Tetragonal W4Al3 from first principles

This crystal was derived from V4Al3 (I4/mmm) by replacing V by W.

Structure relaxed by r2SCAN in the program VASP. Also run on that structure: RPA@r2SCAN (VASP). Relaxed separately: the machine-learned potential PET-OMAD-S.

Computing times, on virtual CPUs of a shared Intel Xeon server
Method | k-points | One run
r2SCAN (VASP) | 12×12×12 | 3 min on 4 CPUs
SCAN (VASP) | 12×12×12 | 7.6 min on 1 CPU
TM (VASP) | 12×12×12 | 39 min on 2 CPUs
RPA@r2SCAN (VASP) | n/a | 3.6 h on 16 CPUs
PET-OMAD-S | n/a | under 1 s on 1 CPU
One run is the wall time to compute the 7-atom cell from scratch, at fixed geometry with those k-points, plus any analysis of its bands, orbitals and charges, which differs between methods. The RPA's time for a cell covers about twenty starts of its program, on the primitive cell and several k-meshes, which count as one run.

The RPA's numerical error is about 5 meV per atom in a crystal with a clear gap and 15 in one without, or at times three times that, so it doesn't resolve smaller differences. The density of states is a broadened average over interpolated bands, and can be 20% or more from the value at the Fermi level itself.

data_W4Al3
_symmetry_space_group_name_H-M 'I4/mmm'
_symmetry_Int_Tables_number 139
_cell_length_a 3.27
_cell_length_b 3.27
_cell_length_c 20.157
_cell_angle_alpha 90
_cell_angle_beta 90
_cell_angle_gamma 90
loop_
_atom_site_label
_atom_site_fract_x
_atom_site_fract_y
_atom_site_fract_z
Al1 0 0 0
Al2 0 0 0.2858
W1 0 0 0.1399
W2 0 0 0.4291

Property | Method and value
Formation energy (eV/atom) | r2SCAN gives −0.085, RPA@r2SCAN gives −0.053, PET-OMAD-S gives −0.050
Volume per atom (Å³) | r2SCAN gives 15.40, PET-OMAD-S gives 15.22
Bulk modulus (GPa) | PET-OMAD-S gives 200
Density of states at E_F (states/eV per atom) | r2SCAN gives 0.44

It has no band gap in r2SCAN, and the states at the Fermi level are mainly W d.

At 0 K, PET-OMAD-S finds no imaginary vibration in a supercell of 28 atoms.